YRuSi (P-6m2)

This crystal was built from YRuGa (P-6m2) by replacing Ga by Si.

How was it computed?
r2SCAN: meta-GGA DFT (our DFT code), gave the structure
PBEsol: plane-wave DFT (our DFT code), relaxed for itself

Computing times, on virtual CPUs of a shared AMD EPYC server
Method | k-points | One run
r2SCAN (our DFT code) | 10×10×11 | 34 s on 1 CPU
PBEsol (our DFT code) | 10×10×11 | 15 s on 1 CPU
r2SCAN+SOC (our DFT code) | 10×10×11 | 47 s on 1 CPU
HSE06 (our DFT code) | 8×8×9 | 46 s on 2 CPUs
HSE12s+SOC (our DFT code) | 8×8×9 | 1.7 min on 8 CPUs
RPA@r2SCAN (VASP) | n/a | not given
One run is the wall time to compute the 3-atom cell from scratch, at fixed geometry with those k-points, plus any analysis of its bands, orbitals and charges, which differs between methods. The RPA's time for a cell covers about twenty starts of its program, on the primitive cell and several k-meshes, which count as one run.

A machine-learned potential finds that this structure, once disturbed, distorts and gains at least 33 meV per atom. The plasma energy is the unscreened one, from the bands' slopes on the Fermi surface, which was sampled on a fine grid of its own, and not on the k-mesh. It is not the plasmon's energy, which is shifted by transitions between bands. Among metals that have been measured, Drude fits to optical data mostly come within 10% of such values for simple and noble metals. They are up to about 40% lower for transition metals and their compounds, and lower still for strongly correlated ones. The mean over directions is a root mean square. The product ρλ of resistivity and mean free path follows from the Fermi surface alone, which was sampled on a fine grid of its own, and not on the k-mesh. It assumes one mean free path λ for all electrons, and gives neither ρ nor λ by itself. The smaller it is, the less resistivity a thin film's or wire's surfaces add. As a guide to real films it is rough: among metals that have been measured, fits to resistivity against thickness match it for some, and are larger for most, at times tenfold. The mean over directions is a harmonic one.

Where are the atoms?
data_YRuSi
_symmetry_space_group_name_H-M 'P-6m2'
_symmetry_Int_Tables_number 187
_cell_length_a 4.057
_cell_length_b 4.057
_cell_length_c 4.126
_cell_angle_alpha 90
_cell_angle_beta 90
_cell_angle_gamma 120
loop_
_atom_site_label
_atom_site_fract_x
_atom_site_fract_y
_atom_site_fract_z
Si1 0.6667 0.3333 0.5
Y1 0 0 0
Ru1 0.3333 0.6667 0.5

What does the calculation predict?
Property | Method and value
Formation energy (eV/atom) | r2SCAN gives −0.697, PBEsol gives −0.637
Volume per atom (Å³) | r2SCAN gives 19.61, PBEsol gives 18.77
Drude plasma energy (mean over directions), in eV | r2SCAN gives 4.55, PBEsol gives 4.26
Resistivity times mean free path, ρλ (mean over directions), in 10⁻¹⁶ Ω m² | r2SCAN gives 12.5, PBEsol gives 11.9

It has no band gap in r2SCAN, and the states at the Fermi level are mainly Ru d, Si p and Y d. It has none in HSE06 or HSE12s+SOC either. Local-orbital vdW-DF2 in the program SIESTA disagrees on the volume per atom, giving 21.02 Å³.

What is known of its stability?
At 0 K, PBEsol finds no imaginary vibration at the zone centre, though the machine-learned potential PET-OMAD-S finds it unstable, with imaginary vibration in a supercell of 24 atoms (down to 73i cm⁻¹). The RPA's numerical error is about 5 meV per atom in a crystal with a clear gap and 15 in one without, or at times three times that, so it doesn't resolve smaller differences. In RPA@r2SCAN (VASP), at the r2SCAN geometry, this crystal's formation energy from the elements is −0.603 eV/atom.